Trigonal Ba3InFeO6 from first principles

The starting structure is that of Sr3ScRhO6 (R-3c), with Rh replaced by Fe, Sc replaced by In, and Sr replaced by Ba.

VASP relaxed the atoms and the lattice in PBE+U, with PBE PAW potentials (O, Fe_pv, In_d, Ba_sv_GW), a 520 eV cutoff, Gaussian smearing of 0.05 eV, U = 5.3 eV on Fe d and 3×3×3 k-points along the computed cell's own vectors. r2SCAN was run once at that geometry, with no U, from the same starting spins. The spins are collinear and spin–orbit coupling is left out, so no moment has an orbital part. An atom's moment is the part within a sphere round it, so the atoms' moments needn't add up to the cell's. In a test, such moments on V to Ni lay typically 0.2 to 0.4 μB from measured ordered moments. In a test, a search of spin orders like the one below ended with antiparallel spins for three in four known antiferromagnets, and with parallel ones for seven in eight ferromagnets.

Computing times, on virtual CPUs of a shared server
Method | k-points | Work | Runs | Total CPU time
PBE+U (VASP) | 3×3×3 | 1 cell of 22 atoms, relaxed | 4 | 70 min
r2SCAN (VASP) | 3×3×3 | 1 cell of 22 atoms, fixed geometry | 1 | 52 min
A total includes any relaxation, mostly from another method's geometry, and further runs for band edges, spin states, other properties or references, whose cells and meshes can differ.

The PBE+U formation energy is against the pure elements, each relaxed by the same method but with no U on Fe. It includes the fitted corrections of Wang et al. (2021) that the Materials Project uses: −0.687 eV for each O and −2.256 eV for each Fe. In a test on known compounds, such values lay typically 0.05 eV per atom from measured enthalpies, and over 0.18 in one case of ten. It doesn't show whether the crystal is stable against other compounds.

Property | Method and value
Net spin moment of the 22-atom cell | PBE+U gives 0.00 μB, r2SCAN gives 0.00 μB
Formation energy | PBE+U gives −2.518 eV/atom
Volume | PBE+U gives 16.23 Å³ per atom

In PBE+U the state given has antiparallel spins that cancel, and a gap at the computed k-points. Its spins started with sizes of 5 μB on Fe. The crystal was first relaxed from a start with parallel spins, and one other pattern of signs was then tried at that geometry. That lay 2 meV per atom of Fe below the first state, so it was relaxed in its turn and is the one given. The first had parallel spins, with a net moment of 10.00 μB for this cell. So small a difference leaves the true order open. The relaxation kept the symmetry of the atoms and their starting spins. Any distortions of under 0.02 Å were then averaged out.

The crystal is trigonal (R-3c). Its 22-atom cell in extended XYZ format, in Å:
22
Lattice="5.1785 2.9898 3.8439 -5.1785 2.9898 3.8439 0 -5.9796 3.8439" pbc="T T T"
O 1.622 0.175 7.071
O -0.962 1.317 7.071
O -0.659 -1.492 7.071
O -3.557 -3.165 6.383
O 4.519 -1.498 6.383
O -0.962 4.663 6.383
O -1.622 -0.175 4.461
O 0.962 -1.317 4.461
O 0.659 1.492 4.461
O 3.557 3.165 5.149
O 0.962 -4.663 5.149
O -4.519 1.498 5.149
Fe 0 0 5.766
Fe 0 0 0
In 0 0 8.649
In 0 0 2.883
Ba -1.408 -2.99 4.805
Ba 3.293 0.276 4.805
Ba -1.885 2.714 4.805
Ba 1.408 2.99 6.727
Ba -3.293 -0.276 6.727
Ba 1.885 -2.714 6.727

Spin moments in μB, in the same order of atoms:
PBE+U: 0.09 0.09 0.09 −0.09 −0.09 −0.09 0.09 0.09 0.09 −0.09 −0.09 −0.09 4.25 −4.25 0.00 0.00 0.00 0.00 0.00 0.00 0.00 0.00
r2SCAN: 0.11 0.11 0.11 −0.11 −0.11 −0.11 0.11 0.11 0.11 −0.11 −0.11 −0.11 4.09 −4.09 0.00 0.00 0.00 0.00 0.00 0.00 0.00 0.00